Tetragonal LiCuSc2Te4 from first principles

This crystal was modelled from LiCuAl2Se4 (I-42m) by replacing Al by Sc, then replacing Se by Te.

Structure relaxed by HSE06 in our DFT code. Also run on that structure: mBJ (VASP). Relaxed separately: r2SCAN (our DFT code) and the machine-learned potential SevenNet-0.

Computing times, on virtual CPUs of a shared AMD EPYC server
Method | k-points | One run
HSE06 (our DFT code) | 6×6×6 | 52 s on 8 CPUs
r2SCAN (our DFT code) | 6×6×6 | 94 s on 1 CPU
mBJ (VASP) | 6×6×6 | not given
MVS (VASP) | 6×6×6 | not given
HSE12 (our DFT code) | 3×3×3 | 1.7 min on 1 CPU
SevenNet-0 | n/a | under 1 s on 1 CPU
One run is the wall time to compute the 8-atom cell from scratch, at fixed geometry with those k-points, plus any analysis of its bands, orbitals and charges, which differs between methods. Semilocal runs correct the energies, forces and stresses of HSE12 (our DFT code) for a coarse k-mesh, and a single run's time leaves them out.

Spin-orbit coupling is left out of the properties listed below, though the crystal holds Te.

Property | Method and value
Band gap (eV) | HSE06 gives 2.25, r2SCAN gives 1.52, mBJ gives 1.55
Formation energy (eV/atom) | HSE06 gives −1.012, r2SCAN gives −0.981, SevenNet-0 gives −0.881
Volume per atom (Å³) | HSE06 gives 32.14, r2SCAN gives 31.99, SevenNet-0 gives 32.78
Bulk modulus (GPa) | SevenNet-0 gives 35
Harmonic-mean electron mass (m_e) | r2SCAN gives 1.252
Harmonic-mean hole mass (m_e) | r2SCAN gives 1.45
Shear modulus (GPa) | SevenNet-0 gives 8
Debye temperature from elasticity (K) | SevenNet-0 gives 148
Highest TO phonon at Γ (cm⁻¹) | HSE06 gives 289, r2SCAN gives 289, SevenNet-0 gives 263

In HSE06 the gap is nearly direct.

At 0 K, HSE06 finds no imaginary vibration at the zone centre.

The crystal is tetragonal (I-42m). Its primitive cell in fractional coordinates:
a, b, c = 7.757, 7.757, 7.757 Å; α, β, γ = 131.4°, 131.4°, 71.17°
Li 0 0 0
Sc 0.25 0.75 0.5
Sc 0.75 0.25 0.5
Cu 0.5 0.5 0
Te 0.1399 0.6215 0
Te 0.3785 0.3785 0.5184
Te 0.6215 0.1399 0
Te 0.8601 0.8601 0.4816

Li has 4 Te at 2.78 Å; Sc has 4 Te at 2.80 Å; Cu has 4 Te at 2.64 Å.